Relaxed structures: PbMgSe2

In PbMgSe2, a fraction x of the Pb atoms was replaced by Sn. Every composition used one cell of 12 atoms with 3 of these sites, and the atoms and the lattice relaxed.

PbMgSe2 (R-3m), relaxed in PBE (VASP):
{"group": "R-3m", "cell": {"a": 4.13, "c": 20.632}, "sites": [["Mg", "3b", 0, 0, 0.5], ["Pb", "3a", 0, 0, 0], ["Se", "6c", 0, 0, 0.2383]]}

SnMgSe2 (R-3m), relaxed in PBE (VASP):
{"group": "R-3m", "cell": {"a": 4.1, "c": 20.3}, "sites": [["Mg", "3b", 0, 0, 0.5], ["Se", "6c", 0, 0, 0.2404], ["Sn", "3a", 0, 0, 0]]}
